Relaxed structures from a DFT study of interstitial Mo in LiNbO3 (R3c)

They can include metastable forms and reference structures, such as a clean host or a free molecule. Learned potentials proposed many of the starting structures, and made any amorphous part.

A periodic cell (Li38MoNb38O114, charge +4, atomic moments summing to 1.9 μB), relaxed in r2SCAN:
191
Lattice="7.7065 10.3818 4.6279 12.8441 -1.4831 -4.6279 -5.1376 11.8649 -4.6279" pbc="T T T"
O 8.389 8.989 -7.719
O 6.13 10.575 -7.68
O 8.609 11.799 -7.71
Li 5.12 8.892 -6.971
Li 10.315 8.896 -6.959
Mo 7.708 13.286 -6.872
Nb 10.26 5.955 -6.26
Nb 7.739 10.222 -6.297
Li 5.112 11.833 -6.314
Nb 10.378 14.948 -6.309
Nb 2.565 10.37 -6.247
O 6.961 11.916 -5.455
O 9.193 13.482 -5.487
O 6.846 14.6 -5.488
O 12.158 3.015 -5.37
O 9.29 4.579 -5.364
O 6.821 5.754 -5.357
O 11.947 5.769 -5.354
O 4.463 7.502 -5.372
O 9.587 7.493 -5.377
O 6.732 8.987 -5.355
O 11.844 9.033 -5.361
O -0.866 10.209 -5.367
O 9.378 10.234 -5.373
O 4.305 10.286 -5.386
O 1.923 11.938 -5.38
O 12.179 11.945 -5.376
O 4.234 13.395 -5.373
O 9.583 16.365 -5.362
O 11.857 17.899 -5.377
O 1.61 9.027 -5.346
O 11.942 14.671 -5.345
Li 10.284 2.982 -4.685
Li 7.688 16.322 -4.651
Li 2.567 7.4 -4.621
Li 7.714 7.408 -4.592
Li 12.848 7.455 -4.629
Li 0.07 11.827 -4.638
Li 10.296 11.877 -4.647
Li 12.853 16.312 -4.587
Nb 10.228 -0.132 -4.223
Li 5.126 11.864 -4.23
Nb 7.714 4.496 -3.98
Nb 12.809 4.516 -3.984
Nb -2.394 13.363 -4.026
Nb 15.394 17.749 -3.979
Nb 0.003 8.911 -3.913
Nb 5.117 8.905 -3.909
Nb 10.289 8.905 -3.926
Nb 2.571 13.34 -3.928
Nb 12.852 13.339 -3.911
Nb 7.704 13.357 -3.853
Nb 10.268 17.806 -3.918
O 5.836 1.557 -3.061
O 13.809 3.036 -3.103
O 3.584 3.101 -3.055
O 8.724 3.066 -3.072
O 6.051 4.286 -3.051
O 3.248 6.003 -3.06
O 8.401 5.981 -3.051
O 11.274 7.542 -3.052
O 10.961 10.444 -3.056
O 8.696 11.975 -3.072
O 0.907 13.168 -3.059
O 11.157 13.169 -3.074
O 16.311 13.176 -3.054
O 3.25 14.899 -3.054
O 8.409 14.888 -3.064
O 0.984 16.441 -3.056
O 6.151 16.426 -3.07
O 3.471 17.62 -3.05
O 13.748 17.632 -3.054
O 10.968 19.351 -3.061
O 8.722 -0.157 -3.024
O 11.049 1.469 -3.02
O 11.171 4.253 -3.048
O 13.528 5.976 -3.036
O 0.994 7.546 -3.048
O 6.129 7.557 -3.047
O -1.673 8.732 -3.042
O 3.454 8.74 -3.048
O 8.6 8.709 -3.05
O 13.727 8.711 -3.034
O 16.102 10.436 -3.045
O 0.688 10.46 -3.048
O 5.812 10.455 -3.032
O -1.577 11.99 -3.04
O 3.573 12.008 -3.017
O 13.842 11.982 -3.036
O 6.03 13.177 -3.027
O -1.865 14.889 -3.047
O 13.524 14.897 -3.05
O 11.282 16.446 -3.046
O 16.404 16.449 -3.046
O 8.604 17.628 -3.047
Li 7.697 1.442 -2.367
Li 0.005 5.939 -2.361
Li 5.127 5.972 -2.354
Li 10.294 5.974 -2.304
Li 15.396 5.984 -2.328
Li 2.565 10.395 -2.3
Li 7.703 10.379 -2.309
Li 12.842 10.372 -2.313
Li 0.036 14.809 -2.287
Li 5.144 14.846 -2.302
Li 10.29 14.834 -2.314
Li 15.408 14.821 -2.342
Li 7.717 19.3 -2.304
Nb 5.211 3.004 -1.672
Nb 10.147 3.026 -1.661
Nb 0.04 2.998 -1.645
Nb 2.558 7.424 -1.608
Nb 7.727 7.447 -1.616
Nb 12.835 7.418 -1.602
Nb 0.018 11.866 -1.596
Nb 10.29 11.864 -1.61
Nb 15.403 11.87 -1.629
Nb 2.597 16.298 -1.621
Nb 7.708 16.336 -1.599
Nb 12.829 16.33 -1.617
Nb 5.154 20.779 -1.597
Nb 5.137 11.859 -1.534
O 1.695 2.798 -0.752
O 6.859 2.797 -0.76
O 11.822 6.048 -0.751
O 17.245 8.907 -0.788
O 19.588 10.485 -0.784
O 17.121 11.717 -0.75
O 9.392 16.135 -0.75
O 1.901 0.071 -0.715
O 4.197 1.604 -0.749
O 4.457 4.497 -0.741
O 9.568 4.492 -0.7
O 1.569 6.055 -0.734
O 6.709 6.051 -0.743
O 4.241 7.235 -0.746
O 9.382 7.226 -0.727
O 14.517 7.213 -0.738
O 1.88 8.962 -0.728
O 7.033 8.958 -0.732
O 12.171 8.957 -0.715
O 4.147 10.493 -0.707
O 9.289 10.504 -0.749
O 14.446 10.506 -0.729
O 1.682 11.691 -0.718
O 6.83 11.697 -0.72
O 11.968 11.682 -0.741
O 4.454 13.422 -0.722
O 9.608 13.409 -0.749
O 14.74 13.404 -0.736
O 1.571 14.973 -0.735
O 6.717 14.969 -0.742
O 11.865 14.963 -0.736
O 4.252 16.151 -0.736
O 1.892 17.871 -0.741
O 7.035 17.873 -0.73
O 4.158 19.414 -0.731
O 1.672 20.597 -0.744
Li 2.555 4.462 -0.066
Li 7.71 4.467 0.042
Li 5.137 8.903 -0.036
Li 10.275 8.91 0.005
Li 15.344 8.857 -0.013
Li 12.846 13.346 -0.03
Li 2.583 13.357 -0.003
Li 7.719 13.362 -0.012
Li 5.161 17.808 -0.008
Nb 5.181 5.896 0.619
Nb 10.302 5.959 0.731
Nb 2.559 10.375 0.72
Nb 7.733 10.387 0.712
Nb 12.846 10.392 0.697
Nb 5.15 14.844 0.712
Nb 10.291 14.839 0.692
O 3.447 5.764 1.556
O 5.838 7.455 1.56
O 10.987 7.482 1.595
O 3.566 9.005 1.569
O 8.734 9.023 1.579
O 13.888 9.048 1.576
O 6.047 10.191 1.571
O 11.192 10.215 1.593
O 8.417 11.929 1.565
O 6.148 13.475 1.557
O 8.603 14.658 1.563
O 5.824 16.395 1.58
Li 5.168 11.87 2.116
Li 7.764 7.412 2.279
Li 10.286 11.886 2.25
Nb 5.176 8.783 2.93
Li 7.744 10.373 4.556

A periodic cell (Li38MoNb38O114, charge +2, atomic moments summing to 1.8 μB), relaxed in r2SCAN:
191
Lattice="7.7065 10.3818 4.6279 12.8441 -1.4831 -4.6279 -5.1376 11.8649 -4.6279" pbc="T T T"
Li 7.708 10.37 -9.238
O 8.391 8.954 -7.677
O 6.133 10.499 -7.68
O 8.604 11.692 -7.669
Li 5.148 8.896 -6.954
Li 10.264 8.894 -6.934
Li 7.696 13.345 -6.922
Nb 7.724 10.401 -6.252
Nb 10.279 5.916 -6.235
Nb 2.574 10.404 -6.224
Nb 10.269 14.817 -6.226
O 12.145 3.007 -5.363
O 9.291 4.561 -5.353
O 6.834 5.745 -5.353
O 11.966 5.749 -5.364
O 4.471 7.468 -5.373
O 9.605 7.465 -5.356
O 1.569 9.032 -5.373
O 6.726 9.013 -5.366
O 11.846 9.029 -5.366
O -0.896 10.213 -5.367
O 4.258 10.221 -5.37
O 9.385 10.197 -5.357
O 1.881 11.939 -5.353
O 7.027 11.919 -5.361
O 12.148 11.926 -5.365
O 4.141 13.465 -5.353
O 9.287 13.469 -5.355
O 6.819 14.638 -5.365
O 11.955 14.659 -5.378
O 9.609 16.362 -5.317
O 11.85 17.932 -5.316
Li 2.57 7.413 -4.926
Li 12.783 7.44 -4.672
Li 10.249 2.942 -4.622
Li 7.729 7.398 -4.638
Li 0.002 11.889 -4.637
Li 5.138 11.874 -4.62
Li 10.268 11.864 -4.61
Li 7.712 16.305 -4.629
Li 12.849 16.318 -4.627
Nb 12.809 4.366 -3.982
Nb 5.213 8.916 -3.973
Nb -0.058 8.951 -3.973
Nb 10.268 -0.006 -3.92
Nb 7.713 4.439 -3.916
Nb 10.286 8.884 -3.933
Nb 7.697 13.346 -3.908
Nb -2.567 13.359 -3.933
Nb 2.57 13.353 -3.916
Nb 12.846 13.35 -3.92
Nb 15.416 17.783 -3.909
Nb 10.276 17.794 -3.831
O 8.592 -0.179 -3.051
O 10.958 1.536 -3.053
O 3.321 5.94 -3.118
O 13.635 5.98 -3.067
O 0.917 7.496 -3.117
O 11.296 7.52 -3.068
O -1.692 8.726 -3.051
O 3.465 8.8 -3.118
O 13.838 11.982 -3.054
O 11.167 13.162 -3.051
O -1.889 14.915 -3.067
O 3.461 17.614 -3.054
O 5.826 1.544 -3.038
O 3.561 3.066 -3.049
O 8.709 3.079 -3.046
O 13.831 3.084 -3.039
O 6.035 4.264 -3.041
O 11.177 4.269 -3.044
O 8.395 5.989 -3.044
O 6.124 7.538 -3.044
O 8.603 8.713 -3.049
O 13.739 8.721 -3.04
O 0.681 10.428 -3.043
O 5.836 10.443 -3.049
O 10.964 10.426 -3.041
O 16.094 10.425 -3.043
O -1.576 11.988 -3.049
O 3.561 11.987 -3.041
O 8.7 11.98 -3.049
O 0.888 13.169 -3.044
O 6.021 13.165 -3.038
O 16.296 13.16 -3.046
O 3.252 14.895 -3.045
O 8.38 14.886 -3.044
O 13.533 14.888 -3.05
O 0.985 16.437 -3.043
O 6.13 16.424 -3.05
O 11.262 16.415 -3.01
O 16.41 16.423 -3.039
O 8.589 17.628 -3.009
O 13.74 17.606 -3.045
O 10.977 19.336 -3.008
Li 7.709 1.487 -2.305
Li -0.029 5.901 -2.342
Li 5.175 5.916 -2.338
Li 10.288 5.922 -2.311
Li 2.563 10.417 -2.337
Li 7.712 10.388 -2.306
Li 12.849 10.388 -2.294
Li 0 14.84 -2.31
Li 5.13 14.825 -2.306
Li 10.274 14.82 -2.326
Li 15.419 14.822 -2.306
Li 7.701 19.282 -2.324
Nb 2.568 7.411 -2.029
Li 15.409 5.935 -1.792
Nb -0.007 2.922 -1.631
Nb 5.148 2.97 -1.607
Nb 10.276 2.955 -1.602
Nb 7.743 7.425 -1.631
Nb 12.838 7.424 -1.597
Nb 17.996 7.41 -1.598
Nb 10.287 11.833 -1.624
Nb -0.03 11.886 -1.63
Nb 5.126 11.865 -1.608
Nb 15.407 11.863 -1.601
Nb 2.575 16.314 -1.601
Nb 7.682 16.301 -1.595
Nb 12.864 16.293 -1.596
Nb 5.108 20.762 -1.625
O 1.598 6.01 -0.757
O 4.269 7.273 -0.757
O 1.84 8.953 -0.756
O 17.289 8.95 -0.75
O 1.887 0.057 -0.73
O 4.143 1.614 -0.727
O 1.667 2.773 -0.739
O 6.815 2.795 -0.725
O 4.45 4.518 -0.737
O 9.603 4.506 -0.739
O 6.733 6.042 -0.734
O 11.858 6.043 -0.749
O 9.395 7.241 -0.737
O 14.506 7.226 -0.687
O 12.161 8.949 -0.728
O 7.036 8.95 -0.739
O 4.134 10.488 -0.737
O 9.279 10.497 -0.73
O 14.409 10.499 -0.738
O 19.558 10.483 -0.737
O 1.673 11.703 -0.734
O 6.803 11.674 -0.728
O 11.95 11.681 -0.734
O 17.087 11.672 -0.739
O 4.444 13.398 -0.725
O 9.583 13.392 -0.738
O 14.732 13.405 -0.725
O 6.699 14.934 -0.725
O 11.861 14.927 -0.744
O 1.569 14.956 -0.738
O 4.247 16.129 -0.725
O 9.373 16.119 -0.744
O 1.892 17.861 -0.738
O 6.999 17.854 -0.744
O 4.143 19.401 -0.734
O 1.672 20.584 -0.728
Li 2.581 4.38 -0.046
Li 7.74 4.433 0.005
Li 5.191 8.937 -0.048
Li 10.281 8.9 0.017
Li 15.407 8.898 -0.005
Li 7.683 13.332 -0.009
Li 12.854 13.339 0.008
Li 2.563 13.379 0.005
Li 5.127 17.788 0.007
Mo 2.569 7.412 0.433
Nb 5.225 5.937 0.647
Nb 2.518 10.448 0.647
Nb 10.279 5.922 0.708
Nb 7.69 10.372 0.694
Nb 12.851 10.385 0.719
Nb 10.255 14.749 0.655
Nb 5.128 14.824 0.712
O 3.414 5.844 1.557
O 5.825 7.463 1.59
O 10.956 7.471 1.576
O 3.503 8.926 1.56
O 8.688 9.016 1.586
O 13.842 9.024 1.584
O 6.005 10.181 1.56
O 11.166 10.2 1.578
O 8.384 11.916 1.578
O 6.129 13.458 1.583
O 8.606 14.65 1.584
O 5.817 16.364 1.588
Li 7.713 7.402 2.334
Li 5.127 11.853 2.318
Li 10.281 11.851 2.321

A periodic cell (Li38MoNb38O114), relaxed in r2SCAN:
191
Lattice="7.7065 10.3818 4.6279 12.8441 -1.4831 -4.6279 -5.1376 11.8649 -4.6279" pbc="T T T"
O 8.406 8.958 -7.694
O 6.139 10.49 -7.708
O 8.594 11.691 -7.694
Li 5.162 8.894 -6.968
Li 10.281 8.914 -6.947
Li 7.709 13.356 -6.942
Nb 10.307 5.919 -6.256
Nb 7.72 10.404 -6.274
Nb 2.58 10.413 -6.247
Nb 10.271 14.819 -6.224
O 12.165 3.014 -5.391
O 9.324 4.571 -5.371
O 6.846 5.747 -5.389
O 12.007 5.755 -5.398
O 4.477 7.467 -5.4
O 9.624 7.469 -5.379
O 1.575 9.036 -5.397
O 6.725 9.012 -5.402
O 11.845 9.057 -5.402
O -0.89 10.215 -5.401
O 4.265 10.235 -5.392
O 9.381 10.209 -5.379
O 1.882 11.95 -5.39
O 7.016 11.915 -5.376
O 12.144 11.939 -5.392
O 4.138 13.522 -5.396
O 9.268 13.451 -5.373
O 6.827 14.64 -5.361
O 11.955 14.663 -5.388
O 9.598 16.36 -5.304
O 11.857 17.924 -5.313
Li 2.578 7.418 -4.912
Li 7.741 7.397 -4.654
Li 12.764 7.47 -4.685
Li 0.008 11.905 -4.655
Li 5.131 11.916 -4.668
Li 10.32 2.978 -4.623
Li 10.27 11.87 -4.638
Li 7.705 16.307 -4.642
Li 12.855 16.314 -4.641
Nb 7.715 4.41 -3.969
Nb 12.998 4.436 -4.04
Nb 5.211 8.919 -3.991
Nb 10.296 8.895 -3.957
Nb -0.056 8.957 -3.995
Nb -2.573 13.357 -3.955
Nb 2.619 13.374 -3.977
Nb 10.283 0.004 -3.943
Nb 7.7 13.344 -3.927
Nb 12.851 13.338 -3.942
Nb 15.425 17.786 -3.926
Nb 10.279 17.797 -3.841
O 3.462 8.796 -3.15
O 8.598 -0.18 -3.079
O 10.978 1.518 -3.059
O 5.828 1.552 -3.054
O 3.553 3.065 -3.072
O 8.725 3.083 -3.08
O 13.839 3.062 -3.056
O 6.034 4.261 -3.08
O 3.324 5.949 -3.148
O 8.39 5.979 -3.079
O 0.913 7.495 -3.137
O 6.139 7.541 -3.084
O 11.298 7.534 -3.081
O -1.688 8.745 -3.072
O 8.617 8.716 -3.087
O 13.726 8.737 -3.056
O 0.686 10.438 -3.081
O 5.848 10.44 -3.07
O 10.972 10.441 -3.065
O -1.573 11.995 -3.088
O 3.578 11.992 -3.081
O 8.697 11.972 -3.064
O 13.817 11.979 -3.057
O 0.915 13.169 -3.083
O 6.022 13.168 -3.054
O 11.158 13.168 -3.079
O 16.291 13.154 -3.076
O -1.891 14.902 -3.077
O 3.246 14.912 -3.076
O 8.384 14.884 -3.059
O 13.535 14.889 -3.078
O 6.133 16.434 -3.077
O 16.417 16.427 -3.052
O 3.472 17.646 -3.056
O 13.747 17.612 -3.06
O 11.239 4.259 -3.039
O 13.657 6.071 -3.027
O 16.064 10.394 -3.05
O 11.263 16.412 -3.022
O 0.969 16.499 -3.033
O 8.589 17.639 -3.019
O 10.987 19.339 -3.019
Li -0.039 5.883 -2.376
Li 5.189 5.926 -2.373
Li 10.317 5.91 -2.369
Li 2.562 10.427 -2.365
Li 0.008 14.868 -2.369
Li 7.739 1.503 -2.328
Li 7.721 10.371 -2.322
Li 12.855 10.379 -2.31
Li 5.108 14.849 -2.328
Li 10.267 14.813 -2.342
Li 15.422 14.803 -2.329
Li 7.699 19.298 -2.343
Nb 2.556 7.411 -2.026
Li 15.405 5.933 -1.803
Nb -0.037 2.95 -1.653
Nb 10.339 3.046 -1.679
Nb 7.743 7.393 -1.652
Nb 15.448 11.795 -1.661
Nb 0.012 11.91 -1.656
Nb 2.473 16.325 -1.676
Nb 5.109 20.758 -1.651
Nb 5.141 2.99 -1.631
Nb 12.844 7.423 -1.599
Nb 17.995 7.409 -1.603
Nb 10.293 11.84 -1.647
Nb 5.121 11.854 -1.631
Nb 7.678 16.307 -1.62
Nb 12.871 16.288 -1.621
O 1.884 0.045 -0.751
O 4.139 1.629 -0.751
O 1.654 2.751 -0.773
O 4.439 4.543 -0.767
O 9.59 4.535 -0.755
O 1.679 5.898 -0.835
O 11.867 6.049 -0.758
O 6.725 6.064 -0.759
O 9.409 7.248 -0.762
O 4.301 7.37 -0.832
O 17.289 8.948 -0.766
O 1.773 8.954 -0.812
O 7.062 8.953 -0.774
O 4.13 10.472 -0.765
O 19.554 10.476 -0.766
O 1.673 11.696 -0.758
O 6.803 11.669 -0.752
O 17.115 11.679 -0.756
O 9.585 13.401 -0.775
O 14.775 13.391 -0.765
O 1.561 14.934 -0.755
O 6.697 14.934 -0.76
O 11.872 14.92 -0.766
O 4.206 16.104 -0.769
O 9.373 16.126 -0.769
O 6.989 17.855 -0.765
O 4.155 19.395 -0.751
O 6.8 2.822 -0.743
O 14.514 7.24 -0.676
O 12.161 8.976 -0.746
O 9.294 10.502 -0.749
O 14.412 10.5 -0.735
O 11.953 11.696 -0.749
O 4.438 13.377 -0.745
O 1.891 17.868 -0.735
O 1.694 20.577 -0.747
Li 2.583 4.326 -0.054
Li 5.226 8.957 -0.063
Li 7.682 4.479 0.002
Li 10.288 8.902 -0.011
Li 15.413 8.906 -0.014
Li 2.562 13.321 0.001
Li 7.675 13.335 -0.025
Li 12.889 13.332 -0.033
Li 5.101 17.763 -0.038
Mo 2.573 7.387 0.417
Nb 5.077 6.055 0.589
Nb 2.499 10.297 0.607
Nb 10.258 14.756 0.635
Nb 10.264 5.933 0.686
Nb 7.696 10.373 0.671
Nb 12.849 10.39 0.701
Nb 5.095 14.852 0.651
O 10.965 7.483 1.549
O 6.017 10.185 1.546
O 8.382 11.914 1.541
O 6.124 13.483 1.546
O 8.601 14.644 1.54
O 5.812 16.379 1.546
O 3.331 5.797 1.598
O 5.834 7.485 1.567
O 3.562 8.882 1.585
O 8.696 9.012 1.563
O 13.84 9.028 1.569
O 11.162 10.214 1.564
Li 7.694 7.409 2.313
Li 5.109 11.851 2.26
Li 10.263 11.861 2.308
Li 7.707 10.37 4.617

A periodic cell (Li38MoNb38O114, charge +6), relaxed in r2SCAN:
191
Lattice="7.7065 10.3818 4.6279 12.8441 -1.4831 -4.6279 -5.1376 11.8649 -4.6279" pbc="T T T"
O 8.376 9.026 -7.74
O 6.121 10.578 -7.675
O 8.53 11.93 -7.661
Li 5.094 8.882 -6.959
Li 10.312 8.934 -6.972
Mo 7.714 13.376 -6.922
Nb 10.146 6.005 -6.35
Nb 7.721 10.2 -6.297
Nb 2.566 10.368 -6.255
Li 5.116 11.799 -6.338
Nb 10.44 14.937 -6.284
O 7.019 11.986 -5.511
O 9.17 13.482 -5.51
O 6.853 14.564 -5.511
O 12.144 3.026 -5.378
O 9.293 4.591 -5.378
O 6.824 5.756 -5.361
O 11.907 5.846 -5.37
O 4.463 7.5 -5.365
O 9.554 7.512 -5.39
O 11.814 9.056 -5.373
O -0.873 10.221 -5.363
O 9.358 10.248 -5.377
O 4.304 10.28 -5.386
O 1.938 11.949 -5.395
O 12.182 11.968 -5.385
O 4.265 13.394 -5.391
O 9.571 16.336 -5.372
O 11.846 17.866 -5.393
O 1.608 9.04 -5.335
O 6.724 8.994 -5.34
O 11.981 14.691 -5.327
Li 10.253 2.989 -4.761
Li 10.299 11.872 -4.657
Li 7.687 16.33 -4.651
Li 2.557 7.394 -4.623
Li 7.69 7.421 -4.568
Li 12.835 7.537 -4.636
Li 0.103 11.809 -4.642
Li 12.863 16.309 -4.563
Li 5.094 11.872 -4.236
Nb 12.698 4.652 -4.12
Nb -2.332 13.377 -4.104
Nb 7.726 4.522 -4.018
Nb 15.341 17.792 -4.029
Nb -0.001 8.91 -3.917
Nb 5.096 8.904 -3.898
Nb 10.275 8.917 -3.926
Nb 2.569 13.341 -3.936
Nb 12.863 13.322 -3.891
Nb 10.258 17.798 -3.927
Nb 7.703 13.35 -3.839
O 5.839 1.558 -3.067
O 13.675 2.92 -3.064
O 3.584 3.097 -3.054
O 8.741 3.063 -3.09
O 6.055 4.297 -3.065
O 8.402 5.98 -3.051
O 11.263 7.548 -3.066
O -1.692 8.746 -3.056
O 10.956 10.445 -3.057
O 0.667 10.468 -3.052
O 8.693 11.968 -3.072
O 0.906 13.169 -3.07
O 11.156 13.164 -3.078
O 3.243 14.903 -3.055
O 8.405 14.888 -3.067
O 0.972 16.429 -3.058
O 6.147 16.427 -3.076
O 16.374 16.461 -3.066
O 8.6 17.621 -3.055
O 13.742 17.643 -3.055
O 10.956 19.341 -3.067
O 8.754 -0.147 -3.02
O 11.191 1.465 -3.024
O 11.173 4.231 -3.044
O 13.506 5.946 -3.034
O 3.222 6.001 -3.05
O 0.973 7.543 -3.035
O 6.119 7.561 -3.044
O 3.44 8.733 -3.029
O 8.589 8.707 -3.046
O 13.72 8.694 -3.04
O 16.098 10.422 -3.041
O 5.801 10.461 -3.039
O -1.605 12.022 -3.035
O 3.563 12.012 -3.025
O 13.847 11.971 -3.023
O 6.024 13.175 -3.034
O 16.314 13.163 -3.047
O -1.914 14.902 -3.048
O 13.52 14.892 -3.038
O 11.285 16.445 -3.043
O 3.469 17.62 -3.045
Li 7.712 1.425 -2.397
Li -0.013 5.922 -2.445
Li 5.111 5.986 -2.373
Li 15.381 14.799 -2.369
Li 10.284 5.995 -2.291
Li 15.358 5.952 -2.345
Li 2.55 10.397 -2.307
Li 7.689 10.375 -2.315
Li 12.842 10.364 -2.312
Li 0.044 14.793 -2.286
Li 5.142 14.849 -2.315
Li 10.283 14.828 -2.311
Li 7.718 19.301 -2.305
Nb 0.018 2.994 -1.656
Nb 5.263 3.026 -1.729
Nb 10.102 3.064 -1.663
Nb 2.538 7.416 -1.6
Nb 7.72 7.448 -1.613
Nb 12.82 7.409 -1.608
Nb 0.006 11.878 -1.602
Nb 10.286 11.859 -1.608
Nb 15.411 11.855 -1.618
Nb 2.595 16.291 -1.621
Nb 7.706 16.335 -1.601
Nb 12.81 16.324 -1.617
Nb 5.152 20.792 -1.592
Nb 5.127 11.859 -1.539
O 6.877 2.807 -0.776
O 4.452 4.482 -0.759
O 11.799 6.044 -0.758
O 17.183 8.845 -0.805
O 19.576 10.477 -0.775
O 1.65 20.6 -0.756
O 1.884 0.096 -0.694
O 4.238 1.604 -0.74
O 1.681 2.8 -0.75
O 9.541 4.503 -0.69
O 1.541 6.032 -0.7
O 6.693 6.042 -0.748
O 4.216 7.22 -0.742
O 9.37 7.225 -0.721
O 14.503 7.185 -0.749
O 12.168 8.944 -0.706
O 1.861 8.953 -0.727
O 7.024 8.953 -0.728
O 4.129 10.496 -0.713
O 9.28 10.506 -0.743
O 14.444 10.498 -0.727
O 1.662 11.685 -0.712
O 6.815 11.692 -0.718
O 11.965 11.672 -0.741
O 17.132 11.695 -0.725
O 4.453 13.42 -0.722
O 9.607 13.405 -0.749
O 14.753 13.394 -0.732
O 1.575 14.973 -0.724
O 6.713 14.974 -0.742
O 11.863 14.962 -0.725
O 9.386 16.129 -0.748
O 4.245 16.154 -0.731
O 1.886 17.878 -0.744
O 7.041 17.88 -0.734
O 4.151 19.433 -0.73
Li 2.578 4.464 -0.123
Li 5.121 8.9 -0.075
Li 12.846 13.334 -0.061
Li 5.16 17.818 -0.055
Li 15.287 8.823 -0.025
Li 10.262 8.913 0.005
Li 2.584 13.352 -0.007
Li 7.709 13.36 -0.024
Li 7.704 4.478 0.063
Nb 17.894 10.145 0.332
Nb 5.167 5.853 0.589
Nb 10.301 5.973 0.745
Nb 2.55 10.375 0.712
Nb 7.722 10.379 0.712
Nb 12.834 10.385 0.692
Nb 10.283 14.831 0.694
Nb 5.142 14.852 0.706
O 3.412 5.728 1.535
O 5.837 7.427 1.54
O 10.981 7.492 1.61
O 3.557 8.982 1.552
O 8.73 9.03 1.586
O 13.891 9.052 1.571
O 6.033 10.176 1.569
O 11.186 10.227 1.601
O 8.393 11.929 1.571
O 6.143 13.481 1.558
O 8.595 14.646 1.566
O 5.811 16.403 1.58
Li 5.171 11.868 2.012
Li 10.267 11.896 2.196
Li 7.777 7.405 2.253
Nb 5.151 8.716 2.864
Li 7.726 10.356 4.503
